Relaxed structures: CoNi2Si6

The amount of Cu in CoNi2Si6 was varied, by putting it in place of one Ni atom in cells of 36 and 18 atoms. In each cell the atoms and the lattice relaxed.

Cu substituting for Ni in CoNi2Si6 (P-3m1), 12.5% Cu, relaxed in PBE (Quantum ESPRESSO):
{"group": "P3m1", "cell": {"a": 7.674, "c": 9.357}, "sites": [["Co", "1b", "1/3", "2/3", 0.4993], ["Co", "3d", 0.3332, 0.1666, 0.4999], ["Cu", "1a", 0, 0, 0.8334], ["Ni", "1c", "2/3", "1/3", 0.1672], ["Ni", "3d", 0.1669, 0.3337, 0.1666], ["Ni", "3d", 0.5001, 0.0002, 0.8338], ["Si", "1a", 0, 0, 0.0899], ["Si", "1a", 0, 0, 0.5725], ["Si", "1b", "1/3", "2/3", 0.2548], ["Si", "1b", "1/3", "2/3", 0.7437], ["Si", "1c", "2/3", "1/3", 0.4223], ["Si", "1c", "2/3", "1/3", 0.9165], ["Si", "3d", 0.0007, 0.5003, 0.5768], ["Si", "3d", 0.1671, 0.3341, 0.4217], ["Si", "3d", 0.1697, 0.3393, 0.9164], ["Si", "3d", 0.334, 0.167, 0.2552], ["Si", "3d", 0.3396, 0.1698, 0.7435], ["Si", "3d", 0.5004, 0.0008, 0.0863]]}

Cu substituting for Ni in CoNi2Si6 (P-3m1), 25% Cu, relaxed in PBE (Quantum ESPRESSO):
18
Lattice="3.8473 0 0 -1.9236 3.3319 0 0 0 18.8074" pbc="T T T"
Si 0 2.221 0.783
Ni 1.924 1.111 1.532
Si 0 0 2.351
Si 1.924 1.111 3.911
Co 0 0 4.644
Si 0 2.221 5.338
Si 0 0 6.926
Cu 0 2.221 7.826
Si 1.924 1.111 8.685
Si 0 2.221 10.291
Ni 1.924 1.111 11.028
Si 0 0 11.859
Si 1.924 1.111 13.422
Co 0 0 14.142
Si 0 2.221 14.86
Si 0 0 16.426
Ni 0 2.221 17.25
Si 1.924 1.111 17.993
